Relaxed structures: Cs2SrMgBi2

One point defect at a time was put into Cs2SrMgBi2: Sr vacancy; Cs-on-Sr antisite; Sr-on-Cs antisite. The perfect cell has 24 atoms. Its lattice was held, and the atoms relaxed.

A neutral Sr vacancy in Cs2SrMgBi2 (P-4m2), 24-atom cell, spin-polarized, relaxed in r2SCAN:
{"group": "I-4m2", "cell": {"a": 10.807, "c": 18.278}, "sites": [["Bi", "8i", 0, 0.2359, 0.9136], ["Bi", "8i", 0, 0.2481, 0.4], ["Cs", "8i", 0, 0.2418, 0.1712], ["Cs", "8i", 0, 0.2468, 0.6794], ["Mg", "8g", 0.2494, 0.2494, 0], ["Sr", "2b", 0, 0, 0.5], ["Sr", "4f", 0, 0.5, 0.0037]]}

A neutral Sr vacancy in Cs2SrMgBi2 (P-4m2), 24-atom cell, spin-polarized, relaxed in PBEsol:
{"group": "I-4m2", "cell": {"a": 10.66, "c": 17.968}, "sites": [["Bi", "8i", 0, 0.231, 0.9134], ["Bi", "8i", 0, 0.249, 0.3989], ["Cs", "8i", 0, 0.2437, 0.1702], ["Cs", "8i", 0, 0.2464, 0.6793], ["Mg", "8g", 0.25, 0.25, 0.5], ["Sr", "2b", 0, 0, 0.5], ["Sr", "4f", 0, 0.5, 0.0011]]}

A neutral Cs-on-Sr antisite in Cs2SrMgBi2 (P-4m2), 24-atom cell, spin-polarized, relaxed in r2SCAN:
{"group": "I-4m2", "cell": {"a": 10.807, "c": 18.278}, "sites": [["Bi", "8i", 0, 0.2467, 0.3995], ["Bi", "8i", 0, 0.2682, 0.8971], ["Cs", "2a", 0, 0, 0], ["Cs", "8i", 0, 0.2437, 0.1776], ["Cs", "8i", 0, 0.248, 0.6803], ["Mg", "8g", 0.2437, 0.2437, 0.5], ["Sr", "2b", 0, 0, 0.5], ["Sr", "4f", 0, 0.5, 0.0065]]}

A neutral Cs-on-Sr antisite in Cs2SrMgBi2 (P-4m2), 24-atom cell, spin-polarized, relaxed in PBEsol:
{"group": "I-4m2", "cell": {"a": 10.66, "c": 17.968}, "sites": [["Bi", "8i", 0, 0.2467, 0.8975], ["Bi", "8i", 0, 0.2676, 0.3958], ["Cs", "2b", 0, 0, 0.5], ["Cs", "8i", 0, 0.2439, 0.677], ["Cs", "8i", 0, 0.248, 0.1794], ["Mg", "8g", 0.2448, 0.2448, 0], ["Sr", "2a", 0, 0, 0], ["Sr", "4f", 0, 0.5, 0.5069]]}

A neutral Sr-on-Cs antisite in Cs2SrMgBi2 (P-4m2), 24-atom cell, spin-polarized, relaxed in r2SCAN:
24
Lattice="0 10.8071 0 -10.8071 0 0 5.4036 5.4036 9.139" pbc="T T T"
Mg -8.095 2.702 0.017
Mg -2.712 2.702 0.017
Sr -5.404 5.418 0.117
Sr -5.404 10.793 0.117
Bi -8.203 5.249 1.859
Bi -2.604 5.249 1.859
Bi -8.203 10.962 1.859
Bi -2.604 10.962 1.859
Sr 0 2.702 2.698
Cs 0 8.105 3.279
Cs -5.404 2.702 3.359
Cs -5.404 8.105 3.353
Cs -2.617 5.375 5.869
Cs 2.617 5.375 5.869
Cs -2.617 10.836 5.869
Cs 2.617 10.836 5.869
Bi -5.404 13.509 7.314
Bi -5.404 8.105 7.363
Bi 0 8.105 7.441
Bi 0 13.509 7.351
Sr -5.404 5.372 9.056
Sr -5.404 10.839 9.056
Mg -2.724 13.509 9.11
Mg 2.724 13.509 9.11

A neutral Sr-on-Cs antisite in Cs2SrMgBi2 (P-4m2), 24-atom cell, spin-polarized, relaxed in PBEsol:
24
Lattice="0 10.6603 0 -10.6603 0 0 5.3302 5.3302 8.9842" pbc="T T T"
Mg -7.992 2.665 0.011
Mg -2.668 2.665 0.011
Sr -5.33 5.356 0.094
Sr -5.33 10.634 0.094
Bi -8.083 5.196 1.854
Bi -2.577 5.196 1.854
Bi -8.083 10.795 1.854
Bi -2.577 10.795 1.854
Sr 0 2.665 2.727
Cs 0 7.995 3.215
Cs -5.33 2.665 3.274
Cs -5.33 7.995 3.282
Cs -2.6 5.307 5.784
Cs 2.6 5.307 5.784
Cs -2.6 10.683 5.784
Cs 2.6 10.683 5.784
Bi 0 13.325 7.148
Bi -5.33 7.995 7.204
Bi -5.33 13.325 7.163
Bi 0 7.995 7.28
Sr -5.33 5.304 8.913
Sr -5.33 10.687 8.913
Mg -2.69 13.325 8.966
Mg 2.69 13.325 8.966
